Relaxed structures: Cs2Tl2Cl3F3

One point defect at a time was put into Cs2Tl2Cl3F3: Cl vacancy; Cs vacancy (12-fold site); Tl vacancy (site 2 of 2). The perfect cell has 30 atoms. Its lattice was held, and the atoms relaxed.

Cs2Tl2Cl3F3 (R3m), relaxed in PBE:
{"group": "R3m", "cell": {"a": 7.472, "c": 18.145}, "sites": [["Cl", "9b", 0.168, 0.3359, 0.5952], ["Cs", "3a", 0, 0, 0.2263], ["Cs", "3a", 0, 0, 0.7541], ["F", "9b", 0.0607, 0.5303, 0.7527], ["Tl", "3a", 0, 0, 0.0106], ["Tl", "3a", 0, 0, 0.4655]]}

A neutral Cl vacancy in Cs2Tl2Cl3F3 (R3m), 30-atom cell, spin-polarized, relaxed in PBE:
29
Lattice="-3.7362 6.4712 0 3.7362 6.4712 0 0 0 -18.145" pbc="T T T"
Tl -3.702 6.452 -17.94
F -0.197 1.833 -16.699
F 2.05 5.725 -16.699
Cs 0.344 8.43 -16.577
F -2.271 5.625 -16.428
Tl 0.003 4.312 -15.588
Cs 3.667 6.511 -13.941
Cl -0.068 6.519 -13.473
Cl 1.793 9.742 -13.473
Cl -1.829 9.684 -12.947
Tl 0.192 8.518 -11.79
F 2.016 7.465 -11.003
Cs -0.18 4.418 -10.49
F -1.011 7.405 -10.294
F 0.553 10.115 -10.294
Tl -3.671 6.433 -9.603
Cs 0.02 8.617 -7.678
Cl -0.02 2.165 -7.541
Cl 1.851 5.406 -7.541
Tl -0.16 4.407 -5.803
F -0.714 6.663 -5.206
F 1.345 10.23 -5.206
Cs -3.649 6.421 -4.614
F 1.236 3.6 -4.11
Tl -0.208 8.749 -3.683
Cl 2.07 7.433 -1.565
Cs 0.199 4.2 -1.459
Cl -1.712 7.441 -1.13
Cl 0.172 10.704 -1.13

A neutral Cs vacancy (12-fold site) in Cs2Tl2Cl3F3 (R3m), 30-atom cell, spin-polarized, relaxed in PBE:
29
Lattice="-3.7362 6.4712 0 3.7362 6.4712 0 0 0 -18.145" pbc="T T T"
Tl 0 0.002 -17.929
F 0 1.768 -16.516
F -2.204 5.603 -16.51
F 2.204 5.603 -16.51
Cs 0 8.605 -16.524
Tl 0 4.313 -15.742
Cs 0 -0.001 -14.01
Cl 0 6.507 -13.254
Cl -1.832 9.684 -13.271
Cl 1.832 9.684 -13.271
Tl 0 8.63 -11.753
Cs 0 4.294 -10.556
F -1.61 7.713 -10.421
F 1.61 7.713 -10.421
F 0 10.488 -10.428
Tl 0 0 -9.394
Cl -1.809 5.356 -7.655
Cl 1.809 5.356 -7.655
Cs 0 8.626 -7.722
Cl 0 2.22 -7.642
Tl 0 4.315 -5.966
F -1.578 3.407 -4.77
F 1.578 3.407 -4.77
F 0 6.14 -4.777
Tl 0 8.63 -3.629
Cs 0 4.314 -2.139
Cl -1.849 7.559 -1.19
Cl 1.849 7.559 -1.19
Cl 0 10.758 -1.172

A neutral Tl vacancy (site 2 of 2) in Cs2Tl2Cl3F3 (R3m), 30-atom cell, spin-polarized, relaxed in PBE:
29
Lattice="-3.7362 6.4712 0 3.7362 6.4712 0 0 0 -18.145" pbc="T T T"
Cs 0 8.628 -17.021
F 0 2.524 -16.334
F -1.551 5.209 -16.334
F 1.551 5.209 -16.334
Tl 0 4.314 -15.119
Cs 0 0 -14.765
Cl 0 6.485 -13.514
Cl -1.856 9.7 -13.514
Cl 1.856 9.7 -13.514
Tl 0 8.628 -11.793
F -1.612 7.698 -10.663
F 1.612 7.698 -10.663
F 0 10.49 -10.663
Cs 0 4.314 -10.353
Tl 0 0 -9.483
Cl 0 2.167 -7.448
Cl -1.859 5.388 -7.448
Cl 1.859 5.388 -7.448
Cs 0 8.628 -7.204
Tl 0 4.314 -5.713
F 0 6.793 -4.619
F -1.59 9.546 -4.619
F 1.59 9.546 -4.619
Cs 0 0 -4.515
Tl 0 8.628 -3.261
Cl -1.835 7.569 -1.756
Cl 1.835 7.569 -1.756
Cl 0 10.747 -1.756
Cs 0 4.314 -1.065
